Relaxed structures: BaAgNiF6

In BaAgNiF6, a fraction x of the Ag atoms was replaced by Cu. Every composition used one cell of 18 atoms with 2 of these sites, and the atoms and the lattice relaxed.

BaAgNiF6 (C2), spin-polarized, relaxed in PBEsol (VASP):
{"group": "C2", "cell": {"a": 5.803, "b": 9.682, "c": 5.189, "beta": 91.89}, "sites": [["Ag", "2a", 0, 0.0059, 0], ["Ba", "2b", 0, 0.3319, 0.5], ["F", "4c", 0.1272, 0.8116, 0.2018], ["F", "4c", 0.1349, 0.5324, 0.2142], ["F", "4c", 0.2145, 0.1649, 0.2065], ["Ni", "2a", 0, 0.6669, 0]]}

BaCuNiF6 (C2), spin-polarized, relaxed in PBEsol (VASP):
{"group": "C2", "cell": {"a": 5.457, "b": 8.957, "c": 5.536, "beta": 92.06}, "sites": [["Ba", "2b", 0, 0.3243, 0.5], ["Cu", "2a", 0, 0.0001, 0], ["F", "4c", 0.1247, 0.8382, 0.2024], ["F", "4c", 0.1652, 0.5281, 0.2298], ["F", "4c", 0.1895, 0.1505, 0.1783], ["Ni", "2a", 0, 0.6644, 0]]}
